Magnetic moments of Ni5V2Ge5 (Cmcm)

The starting structure is that of V2Al5Ge5 (Cmcm), with Al replaced by Ni.

VASP relaxed the atoms and the lattice in PBE, with PBE PAW potentials (V_pv, Ni_pv, Ge_d), a 520 eV cutoff, Gaussian smearing of 0.1 eV and 6×6×2 k-points along the computed cell's own vectors. The spins are collinear and spin–orbit coupling is left out, so no moment has an orbital part. An atom's moment is the part within a sphere round it, so the atoms' moments needn't add up to the cell's. In a test, a search of spin orders like the one below ended with antiparallel spins for three in four known antiferromagnets, and with parallel ones for seven in eight ferromagnets.

Computing times, on virtual CPUs of a shared server
Method | k-points | Work | Runs | Total CPU time
PBE (VASP) | 6×6×2 | 1 cell of 24 atoms, relaxed | 5 | 10 h
A total includes any relaxation, mostly from another method's geometry, and further runs for band edges, spin states, other properties or references, whose cells and meshes can differ.

A machine-learned potential finds that the relaxed structure, once disturbed, distorts and gains about 49 meV per atom or more. The atoms moved far, or the cell changed much in shape, as it relaxed. So its bonds may not be those of the starting structure. The PBE formation energy is against the pure elements, each relaxed by the same method, and has no fitted corrections. In a test on known compounds, such values lay typically 0.05 eV per atom from measured enthalpies, and over 0.18 in one case of ten. It doesn't show whether the crystal is stable against other compounds.

The crystal is orthorhombic, Cmcm (No. 63), with a = 5.045 Å, b = 10.317 Å, c = 12.445 Å. These and the sites are of the conventional cell, and the computed one has 24 atoms.

Element | Site | Position | Spin moment in PBE (μB)
V | 8g | 0.2452, 0.4355, 1/4 | 0.00
Ni | 4c | 0, 0.7030, 1/4 | 0.00
Ni | 8f | 0, 0.3197, 0.0597 | 0.00
Ni | 8f | 0, 0.0737, 0.0975 | 0.00
Ge | 4c | 0, 0.2094, 1/4 | 0.00
Ge | 8f | 0, 0.1595, 0.5836 | 0.00
Ge | 8f | 0, 0.5521, 0.0991 | 0.00

Net spin moment of the 24-atom cell: PBE gives 0.00 μB
Formation energy: PBE gives −0.171 eV/atom
Volume: PBE gives 13.49 Å³ per atom

In PBE the state given has no atom with a moment of 0.1 μB or more, and no gap or one of under 0.1 eV. Its spins started with sizes of 2.5 μB on V and 1.5 μB on Ni. The crystal was first relaxed from a start with parallel spins, and two other patterns of signs were then tried at that geometry. The first state is the one given. The nearest other had antiparallel spins that cancel, and lay within 1 meV per atom of Ni or V of it, above or below. So small a difference leaves the true order open. The relaxation kept the symmetry of the atoms and their starting spins. Any distortions of under 0.02 Å were then averaged out.